Relaxed structures: LaScBiAlO6

A uniaxial stress strained LaScBiAlO6 along [1-100]. Positive strain is tensile. Indices refer to the conventional cell of the ordered crystal (R3). The atoms and the rest of the lattice relaxed, so that the only stress is the imposed one.

LaScBiAlO6 (R3), -1.2% uniaxial strain along [1-100], relaxed in PBE (VASP):
10
Lattice="1.6452 4.6355 2.8794 1.6449 4.6631 -2.9236 -3.2943 4.6508 -0.0223" pbc="T T T"
O 0.089 7.891 -1.659
O 1.184 5.518 -0.955
O -1.389 5.521 -0.598
Bi -0.005 13.645 -0.065
Sc -0.001 3.882 -0.019
Al -0.005 6.804 -0.034
La -0.002 10.012 -0.03
O -1.422 7.906 0.676
O 1.331 7.885 0.851
O 0.197 5.511 1.477

LaScBiAlO6 (R3), -2.4% uniaxial strain along [1-100], relaxed in PBE (VASP):
10
Lattice="1.6251 4.6325 2.8725 1.6238 4.688 -2.9608 -3.2549 4.6624 -0.0453" pbc="T T T"
O 0.087 7.906 -1.711
O 1.171 5.536 -0.991
O -1.38 5.542 -0.621
Al -0.008 6.821 -0.068
La -0.003 10.043 -0.061
Bi -0.008 13.672 -0.131
Sc -0.003 3.891 -0.038
O -1.404 7.935 0.631
O 1.319 7.89 0.82
O 0.196 5.52 1.456

LaScBiAlO6 (R3), -3.6% uniaxial strain along [1-100], relaxed in PBE (VASP):
10
Lattice="1.606 4.6277 2.8631 1.6019 4.7153 -3.0016 -3.2154 4.674 -0.0725" pbc="T T T"
O 0.082 7.918 -1.774
O 1.159 5.554 -1.03
O -1.371 5.563 -0.648
Bi -0.013 13.7 -0.207
Sc -0.005 3.9 -0.06
Al -0.011 6.839 -0.108
La -0.006 10.082 -0.096
O -1.383 7.966 0.579
O 1.314 7.889 0.783
O 0.193 5.526 1.432

LaScBiAlO6 (R3), -3.6% uniaxial strain along [1-100], other dimensions held, relaxed in PBE (VASP):
10
Lattice="1.6065 4.6396 2.8864 1.6065 4.6396 -2.8864 -3.2129 4.6396 0" pbc="T T T"
O 0.094 7.856 -1.606
O 1.157 5.505 -0.954
O -1.373 5.527 -0.567
Sc 0.003 3.862 -0.002
Al -0.008 6.79 0
La 0.003 10.032 0.024
Bi 0 13.596 0.002
O -1.391 7.878 0.722
O 1.303 7.858 0.901
O 0.212 5.508 1.48
